CrAu5 (Cmmm)

The starting structure is a calculated one from the Alexandria database (agm002370604).

VASP relaxed the cell in r2SCAN, with PBE PAW potentials (Cr, Au), a 450 eV cutoff, Gaussian smearing of 0.1 eV. That geometry also served for MS0 (VASP). A copy was also relaxed with PBEsol (VASP) and the machine-learned potential PET-OMat-S.

Computing times, on virtual CPUs of a shared Intel Xeon server
Method | k-points | One run
r2SCAN (VASP) | 10×10×10 | not given
r2SCAN (GPAW) | 10×10×10 | 11 min on 8 CPUs
PBEsol (VASP) | 10×10×10 | not given
MS0 (VASP) | 10×10×10 | not given
PET-OMat-S | n/a | under 1 s on 1 CPU
PBEsol+DMFT (w2dynamics) | 8×10×10 | not given
One run is the wall time to compute the 6-atom cell from scratch, at fixed geometry with those k-points, plus any analysis of its bands, orbitals and charges, which differs between methods. DMFT's k-points and times are for primitive cells, which can have fewer atoms, and one run covers its bands and all the iterations of its loop.

r2SCAN tends to overstate a metal's moments. MS0 is the first meta-GGA “made simple”. The density of states is a broadened average over interpolated bands, and can be 20% or more from the value at the Fermi level itself. The spins were started parallel, and another order may lie lower.

The crystal is orthorhombic (Cmmm). Its primitive cell in POSCAR format:
CrAu5
1.0
2.0562 -6.1883 0
2.0562 6.1883 0
0 0 4.0691
Cr Au
1 5
Direct
0 0 0
0.5 0.5 0.5
0.6633 0.3367 0
0.3367 0.6633 0
0.836 0.164 0.5
0.164 0.836 0.5

At 0 K, PET-OMat-S finds no imaginary vibration in a supercell of 48 atoms.

Property | r2SCAN | PBEsol | PET-OMat-S | MS0
Formation energy (eV/atom) | −0.062 | 0.052 | 0.007 | n/a
Spin moment per atom (μB) | 0.73 | 0.69 | n/a | 0.73
Volume per atom (Å³) | 17.26 | 16.61 | 17.47 | n/a
Bulk modulus (GPa) | n/a | n/a | 121 | n/a
Density of states within 0.4 eV of E_F (states/eV per atom) | 0.35 | 0.47 | n/a | 0.42

It has no band gap in r2SCAN, and the states at the Fermi level are mainly Au d and Cr d. Dynamical mean-field theory (PBEsol+DMFT in w2dynamics; U = 4.5 eV and J = 0.7 eV on Cr d) describes the paramagnet at 600 K. Such results depend on U and J. The paramagnet is a metal whose carriers scatter off the localised d electrons of Cr, so no mass enhancement is given. It has unscreened d moments of up to 4.5 μB.